Relaxed structures: PtNi6Sn

One point defect at a time was put into PtNi6Sn: Ni vacancy (site 1 of 2); Ni vacancy (site 2 of 2); O interstitial. The perfect cell has 24 atoms. Its lattice was held, and the atoms relaxed.

PtNi6Sn (P-6m2), spin-polarized, relaxed in r2SCAN:
{"group": "P-6m2", "cell": {"a": 5.164, "c": 4.228}, "sites": [["Ni", "3j", 0.5088, 0.0177, 0], ["Ni", "3k", 0.3375, 0.1688, 0.5], ["Pt", "1a", 0, 0, 0], ["Sn", "1d", "1/3", "2/3", 0.5]]}

PtNi6Sn (P-6m2), spin-polarized, relaxed in PBEsol:
{"group": "P-6m2", "cell": {"a": 5.134, "c": 4.201}, "sites": [["Ni", "3j", 0.5078, 0.0157, 0], ["Ni", "3k", 0.3373, 0.1686, 0.5], ["Pt", "1a", 0, 0, 0], ["Sn", "1d", "1/3", "2/3", 0.5]]}

A neutral Ni vacancy (site 1 of 2) in PtNi6Sn (P-6m2), 24-atom cell, spin-polarized, relaxed in r2SCAN:
23
Lattice="5.1641 0 4.2282 -2.582 4.4722 4.2282 -2.582 -4.4722 4.2282" pbc="T T T"
Ni 1.324 0.719 2.119
Pt -0.029 -0.019 4.234
Ni -1.351 2.225 4.197
Ni 1.31 2.186 4.205
Ni 1.176 -2.268 4.255
Ni 2.562 0.057 4.26
Sn -2.505 -1.536 6.211
Ni 0.049 -1.493 6.348
Ni -3.846 0.704 6.336
Ni 1.323 0.724 6.344
Ni 3.871 0.747 6.342
Ni -1.33 0.76 6.33
Ni -2.543 2.966 6.337
Sn 0.025 2.967 6.342
Ni 1.259 -3.701 6.354
Sn 2.66 -1.535 6.474
Ni -2.612 0.115 8.429
Pt 2.584 -4.438 8.45
Ni 1.16 -2.277 8.46
Pt -0.042 0.024 8.456
Ni 2.552 0.134 8.453
Ni 1.344 2.245 8.479
Ni 0.034 -1.508 10.569

A neutral Ni vacancy (site 1 of 2) in PtNi6Sn (P-6m2), 24-atom cell, spin-polarized, relaxed in PBEsol:
23
Lattice="5.1336 0 4.2013 -2.5668 4.4458 4.2013 -2.5668 -4.4458 4.2013" pbc="T T T"
Ni 1.316 0.72 2.102
Pt -2.563 -4.409 4.199
Ni 1.183 -2.247 4.225
Pt -0.03 -0.022 4.203
Ni 2.545 0.049 4.229
Ni -1.337 2.218 4.173
Ni 1.299 2.193 4.175
Sn -2.492 -1.525 6.168
Ni 1.258 -3.685 6.306
Ni 0.043 -1.487 6.301
Ni -3.825 0.706 6.303
Ni 1.311 0.728 6.299
Ni 3.844 0.745 6.302
Ni -1.314 0.753 6.298
Ni -2.532 2.946 6.301
Ni 2.592 2.946 6.305
Sn 0.024 2.95 6.302
Sn 2.641 -1.525 6.436
Ni 1.158 -2.269 8.405
Pt -0.03 0.017 8.403
Ni -2.596 0.099 8.379
Ni 2.544 0.132 8.4
Ni 1.317 2.224 8.429

A neutral Ni vacancy (site 2 of 2) in PtNi6Sn (P-6m2), 24-atom cell, spin-polarized, relaxed in r2SCAN:
23
Lattice="5.1641 0 4.2282 -2.582 4.4722 4.2282 -2.582 -4.4722 4.2282" pbc="T T T"
Ni -0.013 -1.478 2.086
Ni -1.225 -2.277 4.213
Ni 1.217 -2.251 4.197
Pt -0.014 0.008 4.228
Ni -1.351 2.204 4.24
Ni 1.359 2.2 4.243
Ni 2.558 0.072 4.26
Ni -1.293 -3.726 6.327
Sn 2.512 -1.643 6.338
Sn -2.559 -1.504 6.342
Ni -3.783 0.739 6.331
Ni 3.819 0.681 6.33
Sn 0.097 3.119 6.346
Ni -0.002 -1.489 6.358
Ni -1.262 0.824 6.354
Ni 1.273 0.75 6.371
Ni 2.632 2.906 6.354
Ni -2.586 0.09 8.443
Ni 2.58 0.068 8.445
Ni 1.211 -2.277 8.47
Pt -0.022 0.015 8.521
Ni 1.349 2.203 8.456
Pt -0.024 0.012 12.62

A neutral Ni vacancy (site 2 of 2) in PtNi6Sn (P-6m2), 24-atom cell, spin-polarized, relaxed in PBEsol:
23
Lattice="5.1336 0 4.2013 -2.5668 4.4458 4.2013 -2.5668 -4.4458 4.2013" pbc="T T T"
Ni -1.227 -2.26 4.189
Pt -0.005 0.003 4.201
Ni 2.552 0.065 4.232
Ni -1.335 2.191 4.215
Ni 1.344 2.192 4.213
Ni -1.292 -3.693 6.288
Sn 2.497 -1.621 6.3
Sn -2.554 -1.49 6.302
Ni -0.015 -1.48 6.316
Ni -3.78 0.735 6.291
Ni 1.279 0.746 6.325
Ni 3.809 0.693 6.295
Ni -1.262 0.801 6.309
Ni 2.607 2.906 6.313
Ni -2.573 2.965 6.279
Sn 0.085 3.094 6.303
Ni 1.212 -2.267 8.415
Ni -2.564 0.084 8.39
Ni 2.569 0.061 8.389
Ni -1.347 2.203 8.372
Ni 1.332 2.195 8.403
Pt -0.016 0.01 8.455
Pt -0.017 0.009 12.551

A neutral O interstitial in PtNi6Sn (P-6m2), 24-atom cell, spin-polarized, relaxed in r2SCAN:
25
Lattice="5.1641 0 4.2282 -2.582 4.4722 4.2282 -2.582 -4.4722 4.2282" pbc="T T T"
Ni 1.255 0.728 2.122
Ni -1.244 -2.291 4.241
Pt 0.038 -0.098 4.23
Ni 2.558 0.06 4.242
Ni 1.194 2.072 4.231
Ni -2.361 -0.082 4.274
Ni -1.394 2.171 4.253
Ni -0.039 -1.569 6.337
Ni 1.296 0.725 6.264
Ni -1.343 0.773 6.338
Sn -0.041 2.979 6.347
Ni 1.19 -3.709 6.374
Sn -2.62 -1.526 6.364
Sn 2.525 -1.546 6.374
Ni 3.848 0.714 6.351
Ni -2.605 2.941 6.354
Ni 2.58 2.935 6.392
O 1.281 0.751 8.117
Pt 2.527 -4.378 8.445
Ni 1.097 -2.29 8.494
Pt -0.401 -0.229 8.491
Ni -2.776 0.019 8.472
Ni -1.412 2.116 8.471
Ni 1.33 2.482 8.515
Ni 1.264 0.725 10.577

A neutral O interstitial in PtNi6Sn (P-6m2), 24-atom cell, spin-polarized, relaxed in PBEsol:
25
Lattice="5.1336 0 4.2013 -2.5668 4.4458 4.2013 -2.5668 -4.4458 4.2013" pbc="T T T"
Ni 1.24 0.725 2.108
Ni -1.217 -2.288 4.2
Ni -2.336 -0.105 4.237
Pt 0.051 -0.092 4.213
Ni 2.543 0.079 4.218
Ni 1.193 2.074 4.215
Ni -1.389 2.152 4.222
Ni 1.273 0.718 6.25
Ni 1.172 -3.705 6.335
Ni -0.056 -1.552 6.301
Sn -2.623 -1.531 6.323
Sn 2.5 -1.548 6.326
Ni -1.338 0.743 6.307
Ni 3.805 0.702 6.317
Ni -2.604 2.929 6.313
Sn -0.069 2.956 6.307
Ni 2.531 2.922 6.35
O 1.296 0.754 8.091
Pt 2.521 -4.345 8.395
Ni 1.124 -2.252 8.434
Pt -0.37 -0.212 8.438
Ni -2.745 0.006 8.408
Ni -1.375 2.116 8.417
Ni 1.318 2.481 8.446
Ni 1.257 0.719 10.478
